Relaxed structures: LiPtGa2

In LiPtGa2, every Ga atom was replaced by Al or In. Each began in the structure of LiPtGa2, and the atoms and the lattice relaxed within its symmetry.

LiPtGa2 (Fm-3m), relaxed in LDA (ABINIT):
{"group": "Fm-3m", "cell": {"a": 6.024}, "sites": [["Ga", "8c", 0.25, 0.25, 0.25], ["Li", "4b", 0, 0, 0.5], ["Pt", "4a", 0, 0, 0]]}

LiPtAl2 (Fm-3m), relaxed in PBEsol (VASP):
{"group": "Fm-3m", "cell": {"a": 6.037}, "sites": [["Al", "8c", 0.25, 0.25, 0.25], ["Li", "4b", 0, 0, 0.5], ["Pt", "4a", 0, 0, 0]]}

LiPtAl2 (Fm-3m), relaxed in LDA (ABINIT):
{"group": "Fm-3m", "cell": {"a": 5.981}, "sites": [["Al", "8c", 0.25, 0.25, 0.25], ["Li", "4b", 0, 0, 0.5], ["Pt", "4a", 0, 0, 0]]}

LiPtAl2 (Fm-3m), held on the lattice of LiPtGa2, relaxed in PBEsol (VASP):
{"group": "Fm-3m", "cell": {"a": 6.087}, "sites": [["Al", "8c", 0.25, 0.25, 0.25], ["Li", "4b", 0, 0, 0.5], ["Pt", "4a", 0, 0, 0]]}

LiPtAl2 (Fm-3m), held on the lattice of LiPtGa2, relaxed in LDA (ABINIT):
{"group": "Fm-3m", "cell": {"a": 6.025}, "sites": [["Al", "8c", 0.25, 0.25, 0.25], ["Li", "4b", 0, 0, 0.5], ["Pt", "4a", 0, 0, 0]]}
